Relaxed structures: Pb2ZnSnTe4

Hydrostatic pressure was applied to Pb2ZnSnTe4. The atoms and the lattice relaxed at each pressure.

Pb2ZnSnTe4 (P4/mmm), relaxed in SOGGA (VASP):
{"group": "P4/mmm", "cell": {"a": 4.403, "c": 12.341}, "sites": [["Pb", "2g", 0, 0, 0.2544], ["Sn", "1c", 0.5, 0.5, 0], ["Te", "1a", 0, 0, 0], ["Te", "1b", 0, 0, 0.5], ["Te", "2h", 0.5, 0.5, 0.2657], ["Zn", "1d", 0.5, 0.5, 0.5]]}

Pb2ZnSnTe4 (P4/mmm), at 0.5 GPa, relaxed in r2SCAN (VASP):
{"group": "P4/mmm", "cell": {"a": 4.488, "c": 12.499}, "sites": [["Pb", "2g", 0, 0, 0.2561], ["Sn", "1c", 0.5, 0.5, 0], ["Te", "1a", 0, 0, 0], ["Te", "1b", 0, 0, 0.5], ["Te", "2h", 0.5, 0.5, 0.27], ["Zn", "1d", 0.5, 0.5, 0.5]]}

Pb2ZnSnTe4 (P4/mmm), at 0.5 GPa, relaxed in PBEsol (VASP):
{"group": "P4/mmm", "cell": {"a": 4.416, "c": 12.373}, "sites": [["Pb", "2g", 0, 0, 0.2545], ["Sn", "1c", 0.5, 0.5, 0], ["Te", "1a", 0, 0, 0], ["Te", "1b", 0, 0, 0.5], ["Te", "2h", 0.5, 0.5, 0.2658], ["Zn", "1d", 0.5, 0.5, 0.5]]}

Pb2ZnSnTe4 (P4/mmm), at 0.5 GPa, relaxed in SOGGA (VASP):
{"group": "P4/mmm", "cell": {"a": 4.387, "c": 12.306}, "sites": [["Pb", "2g", 0, 0, 0.2542], ["Sn", "1c", 0.5, 0.5, 0], ["Te", "1a", 0, 0, 0], ["Te", "1b", 0, 0, 0.5], ["Te", "2h", 0.5, 0.5, 0.2655], ["Zn", "1d", 0.5, 0.5, 0.5]]}

Pb2ZnSnTe4 (P4/mmm), at 1 GPa, relaxed in r2SCAN (VASP):
{"group": "P4/mmm", "cell": {"a": 4.47, "c": 12.458}, "sites": [["Pb", "2g", 0, 0, 0.2557], ["Sn", "1c", 0.5, 0.5, 0], ["Te", "1a", 0, 0, 0], ["Te", "1b", 0, 0, 0.5], ["Te", "2h", 0.5, 0.5, 0.2692], ["Zn", "1d", 0.5, 0.5, 0.5]]}

Pb2ZnSnTe4 (P4/mmm), at 1 GPa, relaxed in PBEsol (VASP):
{"group": "P4/mmm", "cell": {"a": 4.4, "c": 12.336}, "sites": [["Pb", "2g", 0, 0, 0.2543], ["Sn", "1c", 0.5, 0.5, 0], ["Te", "1a", 0, 0, 0], ["Te", "1b", 0, 0, 0.5], ["Te", "2h", 0.5, 0.5, 0.2654], ["Zn", "1d", 0.5, 0.5, 0.5]]}

Pb2ZnSnTe4 (P4/mmm), at 1 GPa, relaxed in SOGGA (VASP):
{"group": "P4/mmm", "cell": {"a": 4.372, "c": 12.269}, "sites": [["Pb", "2g", 0, 0, 0.254], ["Sn", "1c", 0.5, 0.5, 0], ["Te", "1a", 0, 0, 0], ["Te", "1b", 0, 0, 0.5], ["Te", "2h", 0.5, 0.5, 0.265], ["Zn", "1d", 0.5, 0.5, 0.5]]}

Pb2ZnSnTe4 (P4/mmm), at 1.5 GPa, relaxed in r2SCAN (VASP):
{"group": "P4/mmm", "cell": {"a": 4.453, "c": 12.421}, "sites": [["Pb", "2g", 0, 0, 0.2554], ["Sn", "1c", 0.5, 0.5, 0], ["Te", "1a", 0, 0, 0], ["Te", "1b", 0, 0, 0.5], ["Te", "2h", 0.5, 0.5, 0.2685], ["Zn", "1d", 0.5, 0.5, 0.5]]}

Pb2ZnSnTe4 (P4/mmm), at 1.5 GPa, relaxed in PBEsol (VASP):
{"group": "P4/mmm", "cell": {"a": 4.385, "c": 12.301}, "sites": [["Pb", "2g", 0, 0, 0.2542], ["Sn", "1c", 0.5, 0.5, 0], ["Te", "1a", 0, 0, 0], ["Te", "1b", 0, 0, 0.5], ["Te", "2h", 0.5, 0.5, 0.265], ["Zn", "1d", 0.5, 0.5, 0.5]]}

Pb2ZnSnTe4 (P4/mmm), at 1.5 GPa, relaxed in SOGGA (VASP):
{"group": "P4/mmm", "cell": {"a": 4.358, "c": 12.234}, "sites": [["Pb", "2g", 0, 0, 0.2539], ["Sn", "1c", 0.5, 0.5, 0], ["Te", "1a", 0, 0, 0], ["Te", "1b", 0, 0, 0.5], ["Te", "2h", 0.5, 0.5, 0.2647], ["Zn", "1d", 0.5, 0.5, 0.5]]}
